Relaxed structures: TiRhCu2

One point defect at a time was put into TiRhCu2: Rh-on-Ti antisite; Cu vacancy. The perfect cell has 32 atoms. Its lattice was held, and the atoms relaxed.

TiRhCu2 (P4/mmm), relaxed in PBEsol (VASP):
{"group": "P4/mmm", "cell": {"a": 3.606, "c": 3.959}, "sites": [["Cu", "2e", 0, 0.5, 0.5], ["Rh", "1c", 0.5, 0.5, 0], ["Ti", "1a", 0, 0, 0]]}

A neutral Rh-on-Ti antisite in TiRhCu2 (P4/mmm), 32-atom cell, relaxed in r2SCAN (VASP):
{"group": "I4/mmm", "cell": {"a": 10.24, "c": 7.997}, "sites": [["Cu", "16k", 0.1258, 0.3742, 0.25], ["Cu", "16m", 0.1246, 0.1246, 0.2452], ["Rh", "2a", 0, 0, 0], ["Rh", "8i", 0, 0.2573, 0], ["Rh", "8j", 0, 0.2493, 0.5], ["Ti", "2b", 0, 0, 0.5], ["Ti", "4c", 0, 0.5, 0], ["Ti", "8h", 0.2477, 0.2477, 0.5]]}

A neutral Rh-on-Ti antisite in TiRhCu2 (P4/mmm), 32-atom cell, relaxed in PBEsol (VASP):
{"group": "I4/mmm", "cell": {"a": 10.198, "c": 7.917}, "sites": [["Cu", "16k", 0.1257, 0.3743, 0.25], ["Cu", "16m", 0.1248, 0.1248, 0.2462], ["Rh", "2a", 0, 0, 0], ["Rh", "8i", 0, 0.2565, 0], ["Rh", "8j", 0, 0.2495, 0.5], ["Ti", "2b", 0, 0, 0.5], ["Ti", "4c", 0, 0.5, 0], ["Ti", "8h", 0.2484, 0.2484, 0.5]]}

A neutral Cu vacancy in TiRhCu2 (P4/mmm), 32-atom cell, relaxed in r2SCAN (VASP):
{"group": "Fmmm", "cell": {"a": 7.997, "b": 14.482, "c": 14.482}, "sites": [["Cu", "4b", 0, 0, 0.5], ["Cu", "8c", 0, 0.25, 0.25], ["Cu", "8h", 0, 0.2496, 0], ["Cu", "8i", 0, 0, 0.2505], ["Cu", "16m", 0, 0.1235, 0.3746], ["Cu", "16m", 0, 0.1275, 0.1261], ["Rh", "16k", 0.25, 0.1209, 0.25], ["Rh", "16o", 0.2477, 0.1291, 0.5], ["Ti", "16j", 0.25, 0.25, 0.13], ["Ti", "16n", 0.2382, 0, 0.1149]]}

A neutral Cu vacancy in TiRhCu2 (P4/mmm), 32-atom cell, relaxed in PBEsol (VASP):
{"group": "Fmmm", "cell": {"a": 7.917, "b": 14.422, "c": 14.422}, "sites": [["Cu", "4a", 0, 0, 0], ["Cu", "8c", 0, 0.25, 0.25], ["Cu", "8h", 0, 0.2498, 0], ["Cu", "8i", 0, 0, 0.2491], ["Cu", "16m", 0, 0.1235, 0.1251], ["Cu", "16m", 0, 0.1274, 0.374], ["Rh", "16k", 0.25, 0.1213, 0.25], ["Rh", "16o", 0.249, 0.1286, 0], ["Ti", "16j", 0.25, 0.25, 0.1295], ["Ti", "16n", 0.2383, 0, 0.3845]]}
